Hexagonal NdCrCo3C from first principles

The starting structure is that of YFeCo3B (P6/mmm), with Y replaced by Nd, Fe replaced by Cr, and B replaced by C.

Method
VASP relaxed the atoms and the lattice in PBE, with PBE PAW potentials (C, Cr_pv, Co, Nd_3), a 520 eV cutoff, Gaussian smearing of 0.1 eV and 6×6×2 k-points along the computed cell's own vectors. The spins are collinear and spin–orbit coupling is left out, so no moment has an orbital part. An atom's moment is the part within a sphere round it, so the atoms' moments needn't add up to the cell's. In a test, such moments on V to Ni lay typically 0.2 to 0.4 μB from measured ordered moments. In a test, a search of spin orders like the one below ended with antiparallel spins for three in four known antiferromagnets, and with parallel ones for seven in eight ferromagnets.

Computing times, on virtual CPUs of a shared Intel Xeon server
Method | k-points | Work | Runs | Total CPU time
PBE (VASP) | 6×6×2 | 1 cell of 24 atoms, relaxed | 10 | 4.8 h
A total includes any relaxation, mostly from another method's geometry, and further runs for band edges, spin states, other properties or references, whose cells and meshes can differ.

The 4f electrons of Nd are frozen in the core, as in Nd³⁺, so no computed moment includes theirs. By Hund's rules the free ion has 3.27 μB, from spin and orbit together, and a crystal's field can lower that. The PBE formation energy is against the pure elements, each relaxed by the same method, and has no fitted corrections. In a test on known compounds, such values lay typically 0.05 eV per atom from measured enthalpies, and over 0.18 in one case of ten. It doesn't show whether the crystal is stable against other compounds.

Structure
The crystal is hexagonal (P6/mmm). Its 24-atom cell in extended XYZ format, in Å:
24
Lattice="5.1154 0 0 -2.5577 4.4301 0 0 0 13.5918" pbc="T T T"
C 2.558 1.477 3.398
C 0 2.953 3.398
C 2.558 1.477 10.194
C 0 2.953 10.194
Cr 2.558 1.477 0
Cr 0 2.953 0
Cr 2.558 1.477 6.796
Cr 0 2.953 6.796
Co 1.279 2.215 4.703
Co 2.558 0 4.703
Co -1.279 2.215 4.703
Co 1.279 2.215 2.092
Co 2.558 0 2.092
Co -1.279 2.215 2.092
Co 1.279 2.215 11.499
Co 2.558 0 11.499
Co -1.279 2.215 11.499
Co 1.279 2.215 8.888
Co 2.558 0 8.888
Co -1.279 2.215 8.888
Nd 0 0 0
Nd 0 0 3.398
Nd 0 0 6.796
Nd 0 0 10.194

Spin moments in μB, without the 4f electrons of Nd, in the same order of atoms:
PBE: 0.00 0.00 0.00 0.00 2.59 −2.59 −2.59 2.59 0.00 0.00 0.00 0.00 0.00 0.00 0.00 0.00 0.00 0.00 0.00 0.00 0.00 0.00 0.00 0.00

Results
Net spin moment of the 24-atom cell, without the 4f electrons of Nd: PBE gives 0.00 μB
Formation energy: PBE gives −0.042 eV/atom
Volume: PBE gives 12.83 Å³ per atom

In PBE the state given has antiparallel spins that cancel, and no gap or one of under 0.1 eV. Its spins started with sizes of 3 μB on Cr. The cell was doubled to hold this order. The crystal was first relaxed from a start with parallel spins, and two other patterns of signs were then tried at that geometry. The lower lay 186 meV per atom of Cr below the first state, so it was relaxed in its turn and is the one given. The first had parallel spins, with a net moment of 9.02 μB for this cell. An order that wasn't tried may lie lower. The relaxation kept the symmetry of the atoms and their starting spins. Any distortions of under 0.02 Å were then averaged out.